Relaxed structures: W2B3

Biaxial strain was applied to W2B3 in the (100) plane. Positive strain is tensile. The atoms and the rest of the lattice relaxed, so that the only stress is the imposed one.

W2B3 (Imm2), relaxed in r2SCAN (VASP):
{"group": "Imm2", "cell": {"a": 3.037, "b": 3.084, "c": 10.377}, "sites": [["B", "2a", 0, 0, 0.4163], ["B", "2a", 0, 0, 0.5876], ["B", "2b", 0, 0.5, 0.1787], ["W", "2a", 0, 0, 0.0002], ["W", "2b", 0, 0.5, 0.7559]]}

W2B3 (Imm2), relaxed in PBEsol (VASP):
{"group": "Imm2", "cell": {"a": 3.033, "b": 3.071, "c": 10.341}, "sites": [["B", "2a", 0, 0, 0.416], ["B", "2a", 0, 0, 0.5877], ["B", "2b", 0, 0.5, 0.1792], ["W", "2a", 0, 0, 0], ["W", "2b", 0, 0.5, 0.756]]}

W2B3 (Imm2), -0.5% biaxial strain in the (100) plane, relaxed in r2SCAN (VASP):
{"group": "Imm2", "cell": {"a": 3.045, "b": 3.069, "c": 10.326}, "sites": [["B", "2a", 0, 0, 0.4162], ["B", "2a", 0, 0, 0.5876], ["B", "2b", 0, 0.5, 0.1788], ["W", "2a", 0, 0, 0.0001], ["W", "2b", 0, 0.5, 0.756]]}

W2B3 (Imm2), -0.5% biaxial strain in the (100) plane, relaxed in PBEsol (VASP):
{"group": "Imm2", "cell": {"a": 3.041, "b": 3.056, "c": 10.29}, "sites": [["B", "2a", 0, 0, 0.4159], ["B", "2a", 0, 0, 0.5877], ["B", "2b", 0, 0.5, 0.1793], ["W", "2a", 0, 0, 0.9998], ["W", "2b", 0, 0.5, 0.756]]}

W2B3 (Imm2), +0.5% biaxial strain in the (100) plane, relaxed in r2SCAN (VASP):
{"group": "Imm2", "cell": {"a": 3.029, "b": 3.1, "c": 10.429}, "sites": [["B", "2a", 0, 0, 0.4164], ["B", "2a", 0, 0, 0.5876], ["B", "2b", 0, 0.5, 0.1786], ["W", "2a", 0, 0, 0.0004], ["W", "2b", 0, 0.5, 0.7559]]}

W2B3 (Imm2), +0.5% biaxial strain in the (100) plane, relaxed in PBEsol (VASP):
{"group": "Imm2", "cell": {"a": 3.024, "b": 3.087, "c": 10.393}, "sites": [["B", "2a", 0, 0, 0.4161], ["B", "2a", 0, 0, 0.5876], ["B", "2b", 0, 0.5, 0.179], ["W", "2a", 0, 0, 0.0001], ["W", "2b", 0, 0.5, 0.7559]]}

W2B3 (Imm2), +1% biaxial strain in the (100) plane, relaxed in r2SCAN (VASP):
{"group": "Imm2", "cell": {"a": 3.021, "b": 3.115, "c": 10.481}, "sites": [["B", "2a", 0, 0, 0.4165], ["B", "2a", 0, 0, 0.5875], ["B", "2b", 0, 0.5, 0.1784], ["W", "2a", 0, 0, 0.0005], ["W", "2b", 0, 0.5, 0.7559]]}

W2B3 (Imm2), +1% biaxial strain in the (100) plane, relaxed in PBEsol (VASP):
{"group": "Imm2", "cell": {"a": 3.016, "b": 3.102, "c": 10.445}, "sites": [["B", "2a", 0, 0, 0.4162], ["B", "2a", 0, 0, 0.5876], ["B", "2b", 0, 0.5, 0.1789], ["W", "2a", 0, 0, 0.0002], ["W", "2b", 0, 0.5, 0.7559]]}

W2B3 (Imm2), +1% biaxial strain in the (100) plane, other dimensions held, relaxed in r2SCAN (VASP):
{"group": "Imm2", "cell": {"a": 3.037, "b": 3.115, "c": 10.481}, "sites": [["B", "2a", 0, 0, 0.4165], ["B", "2a", 0, 0, 0.5876], ["B", "2b", 0, 0.5, 0.1784], ["W", "2a", 0, 0, 0.0005], ["W", "2b", 0, 0.5, 0.7559]]}

W2B3 (Imm2), +1% biaxial strain in the (100) plane, other dimensions held, relaxed in PBEsol (VASP):
{"group": "Imm2", "cell": {"a": 3.033, "b": 3.102, "c": 10.445}, "sites": [["B", "2a", 0, 0, 0.4162], ["B", "2a", 0, 0, 0.5877], ["B", "2b", 0, 0.5, 0.1789], ["W", "2a", 0, 0, 0.0002], ["W", "2b", 0, 0.5, 0.7559]]}
